Relaxed structures: W2MoCrN4

One point defect at a time was put into W2MoCrN4: N vacancy (next to 3 Cr and 3 W); W vacancy (site 2 of 2). The perfect cell has 24 atoms. Its lattice was held, and the atoms relaxed.

A neutral N vacancy (next to 3 Cr and 3 W) in W2MoCrN4 (Cm), 24-atom cell, relaxed in PBEsol (doubtful):
23
Lattice="3.6993 -4.2416 0.035 -3.6993 -4.2416 -0.035 1.0677 0 -7.3108" pbc="T T T"
Cr 0.043 -5.704 -6.401
Cr 3.677 -4.242 -6.374
Cr 0.043 -2.779 -6.401
N 2.14 -5.671 -6.087
N 2.14 -2.812 -6.087
W 1.611 -7.088 -4.639
W 1.589 -4.242 -4.632
W 1.611 -1.395 -4.639
N 0.011 -5.659 -4.378
N 0.011 -2.824 -4.378
N 3.757 -4.242 -4.35
Mo -0.514 -7.077 -2.751
Mo -0.514 -1.406 -2.751
Mo -0.529 -4.242 -2.735
N -2.119 -5.649 -2.42
N 1.564 -4.242 -2.408
N -2.119 -2.835 -2.42
W 1.041 -5.66 -0.861
W 1.041 -2.823 -0.861
W -2.662 -4.242 -0.823
N -0.527 -7.093 -0.55
N -0.527 -1.39 -0.55
N -0.573 -4.242 -0.492

A neutral W vacancy (site 2 of 2) in W2MoCrN4 (Cm), 24-atom cell, spin-polarized, relaxed in PBEsol:
23
Lattice="3.6993 -4.2416 0.035 -3.6993 -4.2416 -0.035 1.0677 0 -7.3108" pbc="T T T"
Cr -0.042 -5.732 -6.407
Cr -0.042 -2.752 -6.407
Cr 3.629 -4.242 -6.292
N 2.205 -5.679 -6.116
N -1.547 -4.242 -6.11
N 2.205 -2.804 -6.116
W 1.598 -7.037 -4.615
W 1.598 -1.447 -4.615
N -0.052 -5.707 -4.252
N 3.777 -4.242 -4.33
N -0.052 -2.776 -4.252
Mo -0.542 -7.088 -2.771
Mo -0.467 -4.242 -2.804
Mo -0.542 -1.395 -2.771
N 1.587 -7.065 -2.427
N 1.587 -1.418 -2.427
N 1.549 -4.242 -2.344
W -2.637 -4.242 -0.898
W 1.049 -5.659 -0.844
W 1.049 -2.824 -0.844
N -0.512 -7.088 -0.588
N -0.503 -4.242 -0.598
N -0.512 -1.395 -0.588
